Relaxed structures: LiMgN

Films of LiMgN with (001) faces were cut to different thicknesses. Each has the bulk's composition, and bare surfaces. The in-plane lattice was held at the bulk's, and all atoms relaxed.

The (001) surface of LiMgN (Pnma), 12.5 Å film, relaxed in PBEsol (VASP):
30
Lattice="7.1507 0 0 0 3.4799 0 0 0 25.2634" pbc="T T F"
Li 3.538 0.87 6.718
Mg 6.189 2.61 6.814
N 4.356 2.61 7.6
N 0.76 2.61 7.682
Li 0.714 0.87 8.235
Mg 2.525 2.61 8.709
Mg 4.699 0.87 8.985
Li 6.756 2.61 9.316
N 2.822 0.87 9.981
N 6.274 0.87 10.325
Mg 1.078 0.87 11.171
Li 2.992 2.61 11.151
Li 4.36 0.87 11.574
Mg 6.161 2.61 11.597
N 0.922 2.61 12.468
N 4.497 2.61 12.796
Li 0.785 0.87 13.69
Mg 2.585 2.61 13.667
Mg 4.654 0.87 14.093
Li 6.567 2.61 14.113
N 2.698 0.87 14.938
N 6.398 0.87 15.283
Li 3.181 2.61 15.948
Mg 1.124 0.87 16.278
Mg 6.1 2.61 16.555
Li 4.289 0.87 17.028
N 4.336 2.61 17.581
N 0.78 2.61 17.663
Mg 2.613 2.61 18.45
Li 7.113 0.87 18.546
